Relaxed structures: GaAl5N5P

In GaAl5N5P, one N atom in 10 (site 2 of 3) was replaced by C, O or As. All runs used one cell of 24 atoms, in which the atoms and the lattice relaxed.

GaAl5N5P (R3), relaxed in HSE06 (VASP):
{"group": "R3", "cell": {"a": 5.609, "c": 15.698}, "sites": [["Al", "3a", 0, 0, 0.5057], ["Al", "3a", 0, 0, 0.8465], ["Al", "9b", 0.05, 0.7092, 0.9957], ["Ga", "3a", 0, 0, 0.1609], ["N", "3a", 0, 0, 0.0333], ["N", "3a", 0, 0, 0.3778], ["N", "9b", 0.0059, 0.6698, 0.8747], ["P", "3a", 0, 0, 0.7048]]}

C substituting for N (site 2 of 3) in GaAl5N5P (R3), 1 in 10, spin-polarized, relaxed in r2SCAN (VASP):
24
Lattice="-2.8112 -4.8692 0 5.6225 0 0 -2.8112 -1.6231 10.5724" pbc="T T T"
Al 1.026 -4.644 0.065
Al -1.723 -3.436 0.065
Al 0.697 -1.659 0.065
N 0.942 -4.863 1.955
N -1.871 -3.253 1.955
N 0.93 -1.622 1.955
Al -2.811 -4.869 2.377
Al 2.811 -1.623 2.548
Ga 0 -3.246 2.732
P -2.811 -4.869 4.628
N 2.811 -1.623 4.602
C 0 -3.246 4.728
Al 0.682 -4.934 5.408
Al -1.803 -2.993 5.408
Al 1.12 -1.811 5.408
N 0.938 -4.903 7.293
N -1.904 -3.23 7.293
N 0.966 -1.605 7.293
Al 0 -3.246 7.673
Al -2.811 -4.869 7.898
Ga 2.811 -1.623 8.056
N -2.811 -4.869 9.886
P 0 -3.246 9.909
N 2.811 -1.623 10.054

C substituting for N (site 2 of 3) in GaAl5N5P (R3), 1 in 10, spin-polarized, relaxed in PBEsol (VASP):
24
Lattice="-2.8159 -4.8772 0 5.6317 0 0 -2.8159 -1.6257 10.5538" pbc="T T T"
Al 1.032 -4.64 0.064
Al -1.718 -3.451 0.064
Al 0.686 -1.663 0.064
N 0.94 -4.864 1.958
N -1.866 -3.26 1.958
N 0.926 -1.631 1.958
Al -2.816 -4.877 2.382
Al 2.816 -1.626 2.538
Ga 0 -3.251 2.735
P -2.816 -4.877 4.641
N 2.816 -1.626 4.571
C 0 -3.251 4.72
Al 0.672 -4.942 5.392
Al -1.8 -2.988 5.392
Al 1.128 -1.824 5.392
N 0.934 -4.918 7.286
N -1.91 -3.228 7.286
N 0.976 -1.609 7.286
Al 0 -3.251 7.651
Al -2.816 -4.877 7.871
Ga 2.816 -1.626 8.044
N -2.816 -4.877 9.857
P 0 -3.251 9.903
N 2.816 -1.626 10.03

O substituting for N (site 2 of 3) in GaAl5N5P (R3), 1 in 10, spin-polarized, relaxed in r2SCAN (VASP):
24
Lattice="-2.7968 -4.8442 0 5.5936 0 0 -2.7968 -1.6147 10.8035" pbc="T T T"
Al 1.019 -4.649 0.008
Al -1.739 -3.403 0.008
Al 0.72 -1.637 0.008
N 0.95 -4.881 1.905
N -1.905 -3.226 1.905
N 0.955 -1.581 1.905
Al -2.797 -4.844 2.371
Al 2.797 -1.615 2.534
Ga 0 -3.229 2.6
P -2.797 -4.844 4.643
N 2.797 -1.615 4.762
Al 0.752 -4.925 5.592
O 0 -3.229 5.605
Al -1.845 -3.033 5.592
Al 1.092 -1.73 5.592
N 0.972 -4.913 7.466
N -1.943 -3.23 7.466
N 0.972 -1.546 7.466
Al 0 -3.229 7.742
Al -2.797 -4.844 8.119
Ga 2.797 -1.615 8.235
P 0 -3.229 10.004
N -2.797 -4.844 10.107
N 2.797 -1.615 10.228

O substituting for N (site 2 of 3) in GaAl5N5P (R3), 1 in 10, spin-polarized, relaxed in PBEsol (VASP):
24
Lattice="-2.8011 -4.8517 0 5.6023 0 0 -2.8011 -1.6172 10.7838" pbc="T T T"
Al 1.022 -4.648 0.012
Al -1.735 -3.412 0.012
Al 0.714 -1.643 0.012
N 0.944 -4.88 1.914
N -1.897 -3.229 1.914
N 0.953 -1.594 1.914
Al -2.801 -4.852 2.362
Al 2.801 -1.617 2.55
Ga 0 -3.234 2.609
P -2.801 -4.852 4.635
N 2.801 -1.617 4.721
Al 0.747 -4.936 5.571
O 0 -3.234 5.589
Al -1.847 -3.03 5.571
Al 1.101 -1.737 5.571
N 0.967 -4.927 7.452
N -1.95 -3.226 7.452
N 0.983 -1.551 7.452
Al 0 -3.234 7.727
Al -2.801 -4.852 8.095
Ga 2.801 -1.617 8.224
P 0 -3.234 9.994
N -2.801 -4.852 10.078
N 2.801 -1.617 10.211

O substituting for N (site 2 of 3) in GaAl5N5P (R3), 1 in 10, spin-polarized, relaxed in HSE06 (VASP):
24
Lattice="-2.7936 -4.8386 0 5.5872 0 0 -2.7936 -1.6129 10.7935" pbc="T T T"
Al 1.02 -4.641 0.007
Al -1.736 -3.402 0.007
Al 0.715 -1.635 0.007
N 0.946 -4.87 1.905
N -1.897 -3.223 1.905
N 0.95 -1.584 1.905
Al -2.794 -4.839 2.366
Al 2.794 -1.613 2.527
Ga 0 -3.226 2.591
P -2.794 -4.839 4.638
N 2.794 -1.613 4.757
Al 0.749 -4.92 5.588
O 0 -3.226 5.607
Al -1.842 -3.027 5.588
Al 1.093 -1.73 5.588
N 0.968 -4.91 7.461
N -1.943 -3.222 7.461
N 0.974 -1.545 7.461
Al 0 -3.226 7.734
Al -2.794 -4.839 8.107
Ga 2.794 -1.613 8.228
P 0 -3.226 9.997
N -2.794 -4.839 10.096
N 2.794 -1.613 10.216

As substituting for N (site 2 of 3) in GaAl5N5P (R3), 1 in 10, relaxed in r2SCAN (VASP):
24
Lattice="-2.8718 -4.9741 0 5.7436 0 0 -2.8718 -1.658 10.7339" pbc="T T T"
Al 1.04 -4.787 0.027
Al -1.793 -3.481 0.027
Al 0.754 -1.68 0.027
N 0.967 -4.999 1.924
N -1.941 -3.312 1.924
N 0.974 -1.637 1.924
Al -2.872 -4.974 2.352
Ga 0 -3.316 2.495
Al 2.872 -1.658 2.61
P -2.872 -4.974 4.604
N 2.872 -1.658 4.729
As 0 -3.316 4.851
Al 0.932 -5.286 5.599
Al -2.172 -3.139 5.599
Al 1.24 -1.524 5.599
N 1.011 -5.062 7.48
N -2.018 -3.319 7.48
N 1.006 -1.567 7.48
Al 0 -3.316 7.691
Al -2.872 -4.974 8.121
Ga 2.872 -1.658 8.234
P 0 -3.316 9.968
N -2.872 -4.974 10.103
N 2.872 -1.658 10.229

As substituting for N (site 2 of 3) in GaAl5N5P (R3), 1 in 10, relaxed in PBEsol (VASP):
24
Lattice="-2.8724 -4.9752 0 5.7449 0 0 -2.8724 -1.6584 10.7401" pbc="T T T"
Al 1.037 -4.784 0.027
Al -1.789 -3.481 0.027
Al 0.752 -1.685 0.027
N 0.96 -4.995 1.929
N -1.933 -3.309 1.929
N 0.973 -1.647 1.929
Al -2.872 -4.975 2.334
Ga 0 -3.317 2.5
Al 2.872 -1.658 2.617
P -2.872 -4.975 4.589
N 2.872 -1.658 4.709
As 0 -3.317 4.867
Al 0.941 -5.301 5.607
Al -2.189 -3.14 5.607
Al 1.248 -1.509 5.607
N 1.01 -5.072 7.494
N -2.026 -3.314 7.494
N 1.015 -1.564 7.494
Al 0 -3.317 7.678
Al -2.872 -4.975 8.129
Ga 2.872 -1.658 8.249
P 0 -3.317 9.963
N -2.872 -4.975 10.105
N 2.872 -1.658 10.241

As substituting for N (site 2 of 3) in GaAl5N5P (R3), 1 in 10, relaxed in HSE06 (VASP):
24
Lattice="-2.8674 -4.9664 0 5.7347 0 0 -2.8674 -1.6555 10.7312" pbc="T T T"
Al 1.04 -4.777 0.027
Al -1.789 -3.479 0.027
Al 0.75 -1.678 0.027
N 0.964 -4.987 1.923
N -1.934 -3.308 1.923
N 0.97 -1.638 1.923
Al -2.867 -4.966 2.347
Ga 0 -3.311 2.491
Al 2.867 -1.655 2.605
P -2.867 -4.966 4.6
N 2.867 -1.655 4.726
As 0 -3.311 4.849
Al 0.932 -5.28 5.6
Al -2.171 -3.133 5.6
Al 1.24 -1.519 5.6
N 1.007 -5.055 7.481
N -2.014 -3.311 7.481
N 1.007 -1.567 7.481
Al 0 -3.311 7.692
Al -2.867 -4.966 8.118
Ga 2.867 -1.655 8.234
P 0 -3.311 9.967
N -2.867 -4.966 10.099
N 2.867 -1.655 10.223
